Relaxed structures: OsRuAl4

Films of OsRuAl4 with (100) faces were cut to different thicknesses. Each has the bulk's composition, and bare surfaces. Indices refer to the conventional cell of the ordered crystal (C2/m). On the tetragonal axes of the simpler crystal in which Ru and Os aren't told apart, (100) is of the type {001}. The in-plane lattice was held at the bulk's, and all atoms relaxed.

OsRuAl4 (C2/m), relaxed in PBE (CP2K):
{"group": "C2/m", "cell": {"a": 8.977, "b": 3.169, "c": 6.334, "beta": 110.64}, "sites": [["Al", "4i", 0.1598, 0.5, 0.3309], ["Al", "4i", 0.1616, 0.5, 0.8299], ["Os", "2a", 0, 0, 0], ["Ru", "2c", 0, 0, 0.5]]}

The (100) surface of OsRuAl4 (C2/m), 4.2 Å film, relaxed in PBEsol (VASP):
6
Lattice="3.1412 0 0 0 6.2768 0 0 0 15.6964" pbc="T T F"
Al 0 0 6.522
Al 0 3.14 6.522
Ru 1.571 1.57 7.848
Os 1.571 4.709 7.848
Al 0 0 9.174
Al 0 3.14 9.174

The (100) surface of OsRuAl4 (C2/m), 4.2 Å film, relaxed in PBE (CP2K):
6
Lattice="3.1692 0 0 0 6.3351 0 0 0 15.6964" pbc="T T F"
Al 0 3.175 6.512
Al 0 6.33 6.512
Ru 1.585 1.585 7.848
Os 1.585 4.752 7.848
Al 0 3.175 9.185
Al 0 6.33 9.185

The (100) surface of OsRuAl4 (C2/m), 8.4 Å film, relaxed in PBEsol (VASP):
12
Lattice="3.1412 0 0 0 6.2768 0 0 0 19.8744" pbc="T T F"
Al 0 3.141 6.544
Al 0 6.275 6.535
Ru 1.571 1.571 7.856
Os 1.571 4.707 7.889
Al 0 0.025 9.179
Al 0 3.117 9.206
Al 1.571 1.547 10.695
Al 1.571 4.732 10.669
Ru 0 0.001 12.018
Os 0 3.142 11.985
Al 1.571 1.574 13.34
Al 1.571 4.708 13.331

The (100) surface of OsRuAl4 (C2/m), 8.4 Å film, relaxed in PBE (CP2K):
12
Lattice="3.1692 0 0 0 6.3351 0 0 0 19.8744" pbc="T T F"
Al 0 3.177 6.523
Al 0 6.327 6.514
Ru 1.585 1.587 7.837
Os 1.585 4.75 7.88
Al 0 0.025 9.179
Al 0 3.146 9.207
Al 1.585 1.562 10.695
Al 1.585 4.776 10.667
Ru 0 0.001 12.037
Os 0 3.172 11.994
Al 1.585 1.596 13.361
Al 1.585 4.745 13.351

The (100) surface of OsRuAl4 (C2/m), 12.5 Å film, relaxed in PBEsol (VASP):
18
Lattice="3.1412 0 0 0 6.2768 0 0 0 24.0525" pbc="T T F"
Al 0 6.274 6.547
Al 0 3.141 6.554
Ru 1.571 1.57 7.856
Os 1.571 4.707 7.896
Al 0 0.029 9.194
Al 0 3.112 9.209
Al 1.571 1.557 10.712
Al 1.571 4.721 10.676
Ru 0 0.002 12.026
Os 0 3.141 12.026
Al 1.571 4.724 13.34
Al 1.571 1.561 13.377
Al 0 3.17 14.843
Al 0 6.252 14.859
Os 1.571 1.574 16.156
Ru 1.571 4.711 16.197
Al 0 0.007 17.506
Al 0 3.14 17.499

The (100) surface of OsRuAl4 (C2/m), 12.5 Å film, relaxed in PBE (CP2K):
18
Lattice="3.1692 0 0 0 6.3351 0 0 0 24.0525" pbc="T T F"
Al 0 3.178 6.522
Al 0 6.325 6.515
Ru 1.585 1.586 7.83
Os 1.585 4.75 7.88
Al 0 0.028 9.184
Al 0 3.141 9.199
Al 1.585 1.576 10.702
Al 1.585 4.761 10.665
Ru 0 0.002 12.026
Os 0 3.17 12.026
Al 1.585 1.579 13.388
Al 1.585 4.764 13.35
Al 0 3.198 14.853
Al 0 6.311 14.868
Os 1.585 1.589 16.172
Ru 1.585 4.754 16.222
Al 0 0.014 17.537
Al 0 3.162 17.531

The (100) surface of OsRuAl4 (C2/m), 16.7 Å film, relaxed in PBEsol (VASP):
24
Lattice="3.1412 0 0 0 6.2768 0 0 0 28.2305" pbc="T T F"
Al 0 0.003 6.56
Al 0 3.138 6.567
Ru 1.571 1.572 7.871
Os 1.571 4.709 7.898
Al 0 0.023 9.208
Al 0 3.12 9.222
Al 1.571 1.558 10.718
Al 1.571 4.722 10.691
Ru 0 0.002 12.026
Os 0 3.141 12.03
Al 1.571 1.558 13.381
Al 1.571 4.725 13.36
Al 0 3.155 14.849
Al 0 6.265 14.87
Os 1.571 1.572 16.201
Ru 1.571 4.711 16.205
Al 0 3.155 17.512
Al 0 6.268 17.54
Al 1.571 1.593 19.008
Al 1.571 4.69 19.023
Os 0 0.004 20.332
Ru 0 3.141 20.359
Al 1.571 1.576 21.664
Al 1.571 4.71 21.67

The (100) surface of OsRuAl4 (C2/m), 16.7 Å film, relaxed in PBE (CP2K):
24
Lattice="3.1692 0 0 0 6.3351 0 0 0 28.2305" pbc="T T F"
Al 0 3.173 6.524
Al 0 6.331 6.517
Ru 1.585 1.586 7.837
Os 1.585 4.752 7.871
Al 0 0.022 9.186
Al 0 3.15 9.201
Al 1.585 1.576 10.697
Al 1.585 4.762 10.669
Ru 0 0.002 12.016
Os 0 3.17 12.02
Al 1.585 1.576 13.38
Al 1.585 4.765 13.36
Al 0 3.181 14.85
Al 0 6.326 14.871
Os 1.585 1.587 16.21
Ru 1.585 4.755 16.215
Al 0 3.181 17.533
Al 0 6.33 17.561
Al 1.585 1.607 19.03
Al 1.585 4.735 19.044
Os 0 0.005 20.359
Ru 0 3.171 20.393
Al 1.585 1.584 21.707
Al 1.585 4.761 21.713
